Relaxed structures: Rb2PtCl4

In Rb2PtCl4, one Pt atom in 4 was replaced by Pd, Au or Bi. All runs used one cell of 28 atoms, in which the atoms and the lattice relaxed.

Rb2PtCl4 (P4/mmm), relaxed in r2SCAN (VASP):
{"group": "P4/mmm", "cell": {"a": 7.182, "c": 4.396}, "sites": [["Cl", "4j", 0.2282, 0.2282, 0], ["Pt", "1a", 0, 0, 0], ["Rb", "2e", 0, 0.5, 0.5]]}

Pd substituting for Pt in Rb2PtCl4 (P4/mmm), 1 in 4, relaxed in r2SCAN (VASP):
{"group": "I4/mmm", "cell": {"a": 10.184, "c": 17.512}, "sites": [["Cl", "8i", 0, 0.2279, 0], ["Cl", "8j", 0, 0.2275, 0.5], ["Cl", "16n", 0, 0.2275, 0.2495], ["Pd", "2a", 0, 0, 0], ["Pt", "2b", 0, 0, 0.5], ["Pt", "4e", 0, 0, 0.2494], ["Rb", "16m", 0.2495, 0.2495, 0.3753]]}

Pd substituting for Pt in Rb2PtCl4 (P4/mmm), 1 in 4, relaxed in PBEsol (VASP):
{"group": "I4/mmm", "cell": {"a": 10.061, "c": 17.477}, "sites": [["Cl", "8i", 0, 0.2281, 0], ["Cl", "8j", 0, 0.2282, 0.5], ["Cl", "16n", 0, 0.2282, 0.2496], ["Pd", "2a", 0, 0, 0], ["Pt", "2b", 0, 0, 0.5], ["Pt", "4e", 0, 0, 0.2495], ["Rb", "16m", 0.2496, 0.2496, 0.3753]]}

Au substituting for Pt in Rb2PtCl4 (P4/mmm), 1 in 4, spin-polarized, relaxed in r2SCAN (VASP):
{"group": "I4/mmm", "cell": {"a": 10.245, "c": 17.411}, "sites": [["Au", "2a", 0, 0, 0], ["Cl", "8i", 0, 0.2383, 0], ["Cl", "8j", 0, 0.2261, 0.5], ["Cl", "16n", 0, 0.2262, 0.2482], ["Pt", "2b", 0, 0, 0.5], ["Pt", "4e", 0, 0, 0.2479], ["Rb", "16m", 0.248, 0.248, 0.3754]]}

Au substituting for Pt in Rb2PtCl4 (P4/mmm), 1 in 4, spin-polarized, relaxed in PBEsol (VASP):
{"group": "I4/mmm", "cell": {"a": 10.118, "c": 17.38}, "sites": [["Au", "2a", 0, 0, 0], ["Cl", "8i", 0, 0.2391, 0], ["Cl", "8j", 0, 0.2269, 0.5], ["Cl", "16n", 0, 0.2269, 0.2481], ["Pt", "2b", 0, 0, 0.5], ["Pt", "4e", 0, 0, 0.2479], ["Rb", "16m", 0.2479, 0.2479, 0.3754]]}

Bi substituting for Pt in Rb2PtCl4 (P4/mmm), 1 in 4, spin-polarized, relaxed in r2SCAN (VASP):
{"group": "I4/mmm", "cell": {"a": 10.403, "c": 17.163}, "sites": [["Bi", "2a", 0, 0, 0], ["Cl", "8i", 0, 0.2617, 0], ["Cl", "8j", 0, 0.2224, 0.5], ["Cl", "16n", 0, 0.2229, 0.245], ["Pt", "2b", 0, 0, 0.5], ["Pt", "4e", 0, 0, 0.2438], ["Rb", "16m", 0.2443, 0.2443, 0.3752]]}

Bi substituting for Pt in Rb2PtCl4 (P4/mmm), 1 in 4, spin-polarized, relaxed in PBEsol (VASP):
{"group": "I4/mmm", "cell": {"a": 10.288, "c": 17.055}, "sites": [["Bi", "2a", 0, 0, 0], ["Cl", "8i", 0, 0.2629, 0], ["Cl", "8j", 0, 0.2229, 0.5], ["Cl", "16n", 0, 0.2233, 0.244], ["Pt", "2b", 0, 0, 0.5], ["Pt", "4e", 0, 0, 0.2422], ["Rb", "16m", 0.2443, 0.2443, 0.3754]]}
